Relaxed structures: AlBN2

In AlBN2, every Al atom was replaced by Sc or In. Each began in the structure of AlBN2, and the atoms and the lattice relaxed within its symmetry.

AlBN2 (Cm), unstable to distortion according to a learned potential, relaxed in LDA (CP2K):
{"group": "Cm", "cell": {"a": 13.444, "b": 2.675, "c": 7.787, "beta": 122.7}, "sites": [["Al", "2a", 0.2992, 0, 0.6883], ["Al", "2a", 0.3225, 0, 0.0215], ["Al", "2a", 0.3997, 0.5, 0.4352], ["B", "2a", 0.0074, 0, 0.0349], ["B", "2a", 0.1119, 0.5, 0.7186], ["B", "2a", 0.1751, 0.5, 0.317], ["N", "2a", 0.0539, 0, 0.6661], ["N", "2a", 0.1208, 0, 0.2215], ["N", "2a", 0.2438, 0.5, 0.8257], ["N", "2a", 0.2842, 0.5, 0.516], ["N", "2a", 0.368, 0, 0.2715], ["N", "2a", 0.4469, 0, 0.9504]]}

ScBN2 (Cm), unstable to distortion according to a learned potential, relaxed in rev-vdW-DF2 (VASP):
{"group": "Cm", "cell": {"a": 13.984, "b": 2.806, "c": 9.194, "beta": 121.22}, "sites": [["B", "2a", 0.3166, 0, 0.9713], ["B", "2a", 0.3793, 0, 0.439], ["B", "2a", 0.4958, 0.5, 0.085], ["N", "2a", 0.0537, 0.5, 0.1205], ["N", "2a", 0.1553, 0.5, 0.5517], ["N", "2a", 0.2003, 0, 0.9154], ["N", "2a", 0.2662, 0, 0.2853], ["N", "2a", 0.3757, 0.5, 0.0098], ["N", "2a", 0.423, 0.5, 0.5161], ["Sc", "2a", 0.1036, 0, 0.6428], ["Sc", "2a", 0.1915, 0.5, 0.072], ["Sc", "2a", 0.2057, 0.5, 0.3912]]}

ScBN2 (Cm), unstable to distortion according to a learned potential, relaxed in LDA (CP2K):
{"group": "Cm", "cell": {"a": 13.626, "b": 2.774, "c": 9.093, "beta": 120.32}, "sites": [["B", "2a", 0.0033, 0, 0.9074], ["B", "2a", 0.1201, 0.5, 0.5671], ["B", "2a", 0.1849, 0.5, 0.0293], ["N", "2a", 0.078, 0, 0.4898], ["N", "2a", 0.1255, 0, 0.9879], ["N", "2a", 0.2334, 0.5, 0.7195], ["N", "2a", 0.3033, 0.5, 0.0881], ["N", "2a", 0.3426, 0, 0.4462], ["N", "2a", 0.4453, 0, 0.8713], ["Sc", "2a", 0.2911, 0, 0.6074], ["Sc", "2a", 0.3095, 0, 0.9293], ["Sc", "2a", 0.3964, 0.5, 0.3567]]}

InBN2 (Cm), relaxed in rev-vdW-DF2 (VASP):
{"group": "Cm", "cell": {"a": 15.275, "b": 2.797, "c": 9.576, "beta": 128.48}, "sites": [["B", "2a", 0.0216, 0, 0.9629], ["B", "2a", 0.1189, 0.5, 0.5586], ["B", "2a", 0.1765, 0.5, 0.0042], ["In", "2a", 0.3187, 0, 0.6165], ["In", "2a", 0.3213, 0, 0.9323], ["In", "2a", 0.3884, 0.5, 0.3578], ["N", "2a", 0.0652, 0, 0.5023], ["N", "2a", 0.122, 0, 0.9793], ["N", "2a", 0.2427, 0.5, 0.6902], ["N", "2a", 0.2895, 0.5, 0.0626], ["N", "2a", 0.2983, 0, 0.3877], ["N", "2a", 0.4702, 0, 0.9456]]}

InBN2 (Cm), relaxed in LDA (CP2K):
{"group": "Cm", "cell": {"a": 15.075, "b": 2.772, "c": 9.47, "beta": 127.8}, "sites": [["B", "2a", 0.02, 0, 0.9598], ["B", "2a", 0.1184, 0.5, 0.5586], ["B", "2a", 0.1778, 0.5, 0.0089], ["In", "2a", 0.3188, 0, 0.6164], ["In", "2a", 0.3199, 0, 0.9301], ["In", "2a", 0.3893, 0.5, 0.3565], ["N", "2a", 0.0653, 0, 0.5028], ["N", "2a", 0.1235, 0, 0.9839], ["N", "2a", 0.2419, 0.5, 0.69], ["N", "2a", 0.2905, 0.5, 0.0643], ["N", "2a", 0.3001, 0, 0.3892], ["N", "2a", 0.4678, 0, 0.9395]]}

ScBN2 (Cm), held on the lattice of AlBN2, relaxed in rev-vdW-DF2 (VASP):
{"group": "Cm", "cell": {"a": 13.553, "b": 2.705, "c": 7.884, "beta": 122.61}, "sites": [["B", "2a", 0.1196, 0.5, 0.2366], ["B", "2a", 0.1548, 0.5, 0.862], ["B", "2a", 0.4987, 0.5, 0.8888], ["N", "2a", 0.0552, 0, 0.1294], ["N", "2a", 0.0982, 0, 0.8462], ["N", "2a", 0.224, 0.5, 0.4249], ["N", "2a", 0.2656, 0.5, 0.8785], ["N", "2a", 0.4261, 0, 0.796], ["N", "2a", 0.4417, 0, 0.3666], ["Sc", "2a", 0.2417, 0, 0.6404], ["Sc", "2a", 0.3986, 0, 0.0852], ["Sc", "2a", 0.4091, 0.5, 0.5121]]}

ScBN2 (Cm), held on the lattice of AlBN2, relaxed in LDA (CP2K):
{"group": "Cm", "cell": {"a": 13.446, "b": 2.675, "c": 7.788, "beta": 122.71}, "sites": [["B", "2a", 0.0016, 0, 0.1115], ["B", "2a", 0.3456, 0, 0.1394], ["B", "2a", 0.3809, 0, 0.7634], ["N", "2a", 0.0578, 0.5, 0.6324], ["N", "2a", 0.0741, 0.5, 0.2044], ["N", "2a", 0.2343, 0, 0.1221], ["N", "2a", 0.275, 0, 0.5747], ["N", "2a", 0.4022, 0.5, 0.1549], ["N", "2a", 0.4452, 0.5, 0.8703], ["Sc", "2a", 0.0909, 0, 0.487], ["Sc", "2a", 0.1011, 0.5, 0.9144], ["Sc", "2a", 0.2579, 0.5, 0.3589]]}
